Relaxed structures: CaMg14Nb

In CaMg14Nb, every Nb atom was replaced by Zr, Ta or W. Each began in the structure of CaMg14Nb, and the atoms and the lattice relaxed within its symmetry.

CaMg14Zr (P-6m2), relaxed in PBEsol:
{"group": "P-6m2", "cell": {"a": 6.491, "c": 10.227}, "sites": [["Ca", "1a", 0, 0, 0], ["Mg", "2h", "1/3", "2/3", 0.2464], ["Mg", "3j", 0.5043, 0.0085, 0], ["Mg", "3k", 0.5008, 0.0016, 0.5], ["Mg", "6n", 0.3321, 0.1661, 0.2587], ["Zr", "1b", 0, 0, 0.5]]}

CaMg14W (P-6m2), relaxed in PBEsol:
{"group": "P-6m2", "cell": {"a": 6.353, "c": 10.169}, "sites": [["Ca", "1a", 0, 0, 0], ["Mg", "2h", "1/3", "2/3", 0.2381], ["Mg", "3j", 0.5058, 0.0117, 0], ["Mg", "3k", 0.0064, 0.5032, 0.5], ["Mg", "6n", 0.3237, 0.1618, 0.2699], ["W", "1b", 0, 0, 0.5]]}
